Relaxed structures: Hf2Ti3Mo3N8

Hydrostatic pressure was applied to Hf2Ti3Mo3N8. The atoms and the lattice relaxed at each pressure.

Hf2Ti3Mo3N8 (Pm), at 5 GPa, relaxed in PBE (Quantum ESPRESSO):
{"group": "Pm", "cell": {"a": 6.055, "b": 3.034, "c": 8.967, "beta": 90.1}, "sites": [["Hf", "1a", 0.4988, 0, 0.5173], ["Hf", "1b", 0.2494, 0.5, 0.2458], ["Mo", "1a", 0.989, 0, 0.4748], ["Mo", "1b", 0.2269, 0.5, 0.776], ["Mo", "1b", 0.7785, 0.5, 0.7755], ["N", "1a", 0.0005, 0, 0.7092], ["N", "1a", 0.5004, 0, 0.7596], ["N", "1a", 0.5097, 0, 0.254], ["N", "1a", 0.9933, 0, 0.2262], ["N", "1b", 0.246, 0.5, 0.4996], ["N", "1b", 0.2526, 0.5, 0.0062], ["N", "1b", 0.746, 0.5, 0.501], ["N", "1b", 0.7466, 0.5, 0.0107], ["Ti", "1a", 0.507, 0, 0.9891], ["Ti", "1a", 0.9928, 0, 0.9965], ["Ti", "1b", 0.7624, 0.5, 0.2585]]}

Hf2Ti3Mo3N8 (Pm), at 10 GPa, relaxed in PBE (Quantum ESPRESSO):
{"group": "Pm", "cell": {"a": 6.026, "b": 3.02, "c": 8.897, "beta": 90.02}, "sites": [["Hf", "1a", 0.4991, 0, 0.5166], ["Hf", "1b", 0.2485, 0.5, 0.2465], ["Mo", "1a", 0.9899, 0, 0.475], ["Mo", "1b", 0.2279, 0.5, 0.7748], ["Mo", "1b", 0.7767, 0.5, 0.775], ["N", "1a", 0.0003, 0, 0.7099], ["N", "1a", 0.5007, 0, 0.7598], ["N", "1a", 0.5097, 0, 0.2537], ["N", "1a", 0.9924, 0, 0.2256], ["N", "1b", 0.2457, 0.5, 0.5012], ["N", "1b", 0.2529, 0.5, 0.0062], ["N", "1b", 0.7467, 0.5, 0.5013], ["N", "1b", 0.747, 0.5, 0.0112], ["Ti", "1a", 0.5071, 0, 0.9902], ["Ti", "1a", 0.9935, 0, 0.9955], ["Ti", "1b", 0.7618, 0.5, 0.2575]]}

Hf2Ti3Mo3N8 (Pm), at 15 GPa, relaxed in PBE (Quantum ESPRESSO):
{"group": "Pm", "cell": {"a": 5.998, "b": 3.008, "c": 8.833, "beta": 90.03}, "sites": [["Hf", "1a", 0.4994, 0, 0.4841], ["Hf", "1b", 0.2478, 0.5, 0.753], ["Mo", "1a", 0.9907, 0, 0.5248], ["Mo", "1b", 0.2287, 0.5, 0.2261], ["Mo", "1b", 0.7747, 0.5, 0.2256], ["N", "1a", 0.0001, 0, 0.2891], ["N", "1a", 0.5007, 0, 0.2401], ["N", "1a", 0.5099, 0, 0.7466], ["N", "1a", 0.9917, 0, 0.7749], ["N", "1b", 0.2457, 0.5, 0.4976], ["N", "1b", 0.2531, 0.5, 0.9939], ["N", "1b", 0.7474, 0.5, 0.9884], ["N", "1b", 0.7475, 0.5, 0.4984], ["Ti", "1a", 0.5072, 0, 0.0089], ["Ti", "1a", 0.994, 0, 0.0054], ["Ti", "1b", 0.7614, 0.5, 0.7432]]}
